Crystal record: PbCdHgSeTe2 (Cm)

This crystal was derived from PbCd2SeTe2 (Cm; itself made from CdTe by substitution) by replacing 50% of the Cd by Hg in an ordered pattern.

How was it computed?
Structure relaxed by r2SCAN in the program VASP. Also run on that structure: the hybrid PBE0 (VASP). Relaxed separately: PBEsol (VASP).

Computing times, on virtual CPUs of a shared Intel Xeon server
Method | k-points | One run
r2SCAN (VASP) | 6×6×3 | not given
r2SCAN (GPAW) | 6×6×3 | 28 min on 8 CPUs
PBEsol (VASP) | 6×6×3 | not given
LAK (VASP) | 6×6×3 | not given
PBE0 (VASP) | 3×3×1 | not given
One run is the wall time to compute the 12-atom cell from scratch, at fixed geometry with those k-points, plus any analysis of its bands, orbitals and charges, which differs between methods.

The PBE0 k-mesh misses a band edge, which was reached by a step of 0.45 eV along the r2SCAN bands. Spin-orbit coupling is left out of the properties listed below, though the crystal holds Hg, Pb and Te.

What does the calculation predict?
Property | Method and value
Band gap (eV) | r2SCAN gives 0.89, PBE0 gives 1.96, PBEsol gives 0.59
Formation energy (eV/atom) | r2SCAN gives −0.410, PBEsol gives −0.277
Volume per atom (Å³) | r2SCAN gives 33.80, PBEsol gives 32.39
Harmonic-mean electron mass (m_e) | r2SCAN gives 0.254, PBEsol gives 0.210

In r2SCAN the gap is indirect.

What is known of its stability?
At 0 K, the machine-learned potential PET-MAD-S 1.6 finds a vibration that is very soft or unstable.

Where are the atoms?
data_PbCdHgSeTe2
_symmetry_space_group_name_H-M 'Cm'
_symmetry_Int_Tables_number 8
_cell_length_a 16.894
_cell_length_b 4.521
_cell_length_c 11.053
_cell_angle_alpha 90
_cell_angle_beta 106.11
_cell_angle_gamma 90
loop_
_atom_site_label
_atom_site_fract_x
_atom_site_fract_y
_atom_site_fract_z
Se1 0.5208 0 0.4155
Se2 0.1855 0 0.7484
Cd1 0.9893 0 0.9541
Hg1 0.6304 0 0.2805
Cd2 0.3068 0 0.6364
Hg2 0.7348 0 0.8757
Te1 0.7972 0 0.4751
Te2 0.4713 0 0.7942
Te3 0.8665 0 0.0868
Te4 0.1432 0 0.1364
Pb1 0.3469 0 0.2696
Pb2 0.0074 0 0.5773